Relaxed structures: TiAl

The amount of Zr in TiAl was varied, by putting it in place of one Ti atom in cells of 32, 16 and 8 atoms. In each cell the atoms and the lattice relaxed.

Zr substituting for Ti in TiAl (P4/mmm), 6.25% Zr, relaxed in PBEsol:
{"group": "I4/mmm", "cell": {"a": 11.235, "c": 8.097}, "sites": [["Al", "16k", 0.1248, 0.3752, 0.25], ["Al", "16m", 0.1271, 0.1271, 0.2535], ["Ti", "2b", 0, 0, 0.5], ["Ti", "4c", 0, 0.5, 0], ["Ti", "8h", 0.2491, 0.2491, 0], ["Ti", "8i", 0, 0.2539, 0], ["Ti", "8j", 0, 0.2517, 0.5], ["Zr", "2a", 0, 0, 0]]}

Zr substituting for Ti in TiAl (P4/mmm), 12.5% Zr, relaxed in PBEsol:
{"group": "I4/mmm", "cell": {"a": 7.982, "c": 8.118}, "sites": [["Al", "16n", 0, 0.2538, 0.2514], ["Ti", "2b", 0, 0, 0.5], ["Ti", "4c", 0, 0.5, 0], ["Ti", "8h", 0.2465, 0.2465, 0.5], ["Zr", "2a", 0, 0, 0]]}

Zr substituting for Ti in TiAl (P4/mmm), 25% Zr, relaxed in PBEsol:
{"group": "I4/mmm", "cell": {"a": 5.689, "c": 8.194}, "sites": [["Al", "8f", 0.25, 0.25, 0.25], ["Ti", "2a", 0, 0, 0], ["Ti", "4c", 0, 0.5, 0], ["Zr", "2b", 0, 0, 0.5]]}
